K3Cr2O2F7 (C2/c)

The starting structure is that of Cs3V2O2F7 (C2/c), with V replaced by Cr, and Cs replaced by K.

Method
VASP relaxed the atoms and the lattice in PBE+U, with PBE PAW potentials (O, F, K_sv, Cr_pv), a 520 eV cutoff, Gaussian smearing of 0.05 eV, U = 3.7 eV on Cr d and 5×5×2 k-points along the computed cell's own vectors. r2SCAN was run once at that geometry, with no U, from the same starting spins. Its potential for Cr has the 3p shell in the core. The spins are collinear and spin–orbit coupling is left out, so no moment has an orbital part. An atom's moment is the part within a sphere round it, so the atoms' moments needn't add up to the cell's. In a test, such moments on V to Ni lay typically 0.2 to 0.4 μB from measured ordered moments. In a test, a search of spin orders like the one below ended with antiparallel spins for three in four known antiferromagnets, and with parallel ones for seven in eight ferromagnets.

Computing times, on virtual CPUs of a shared Intel Xeon server
Method | k-points | Work | Runs | Total CPU time
PBE+U (VASP) | 5×5×2 | 1 cell of 28 atoms, relaxed | 7 | 12 h
r2SCAN (VASP) | 5×5×2 | 1 cell of 28 atoms, fixed geometry | 1 | 3.9 h
A total includes any relaxation, mostly from another method's geometry, and further runs for band edges, spin states, other properties or references, whose cells and meshes can differ.

The PBE+U formation energy is against the pure elements, each relaxed by the same method but with no U on Cr. It includes the fitted corrections of Wang et al. (2021) that the Materials Project uses: −0.687 eV for each O, −0.462 eV for each F and −1.999 eV for each Cr. In a test on known compounds, such values lay typically 0.05 eV per atom from measured enthalpies, and over 0.18 in one case of ten. It doesn't show whether the crystal is stable against other compounds.

Structure
The crystal is monoclinic, C2/c (No. 15), with a = 5.912 Å, b = 10.215 Å, c = 14.642 Å, β = 90.7°. These and the sites are of the conventional cell, and the computed one has 28 atoms.

Element | Site | Position | Spin moment in PBE+U (μB) | Spin moment in r2SCAN (μB)
O | 8f | 0.2265, 0.0769, 0.4059 | −0.17 | −0.15
F | 8f | 0.2903, 0.4250, 0.2456 | 0.00 | 0.00
F | 4e | 0, 0.1447, 1/4 | 0.01 | 0.02
F | 8f | 0.2460, 0.0694, 0.0967 | 0.00 | 0.01
F | 8f | 0.0039, 0.1594, 0.5902 | 0.01 | 0.02
K | 4e | 0, 0.6680, 1/4 | 0.00 | 0.00
K | 8f | 0.0034, 0.3351, 0.4430 | 0.00 | 0.00
Cr | 8f | 0.0150, 0.0029, 0.3502 | 2.15 | 2.07

Results
Property | Method and value
Net spin moment of the 28-atom cell | PBE+U gives 8.00 μB, r2SCAN gives 8.00 μB
Formation energy | PBE+U gives −2.710 eV/atom
Volume | PBE+U gives 15.79 Å³ per atom

In PBE+U the state given has parallel spins, and a gap at the computed k-points. Its spins started with sizes of 4 μB on Cr. The crystal was first relaxed from a start with parallel spins, and two other patterns of signs were then tried at that geometry. The first state is the one given. The nearest other had antiparallel spins that cancel, and lay within 1 meV per atom of Cr of it, above or below. So small a difference leaves the true order open. The relaxation kept the symmetry of the atoms and their starting spins. Any distortions of under 0.02 Å were then averaged out.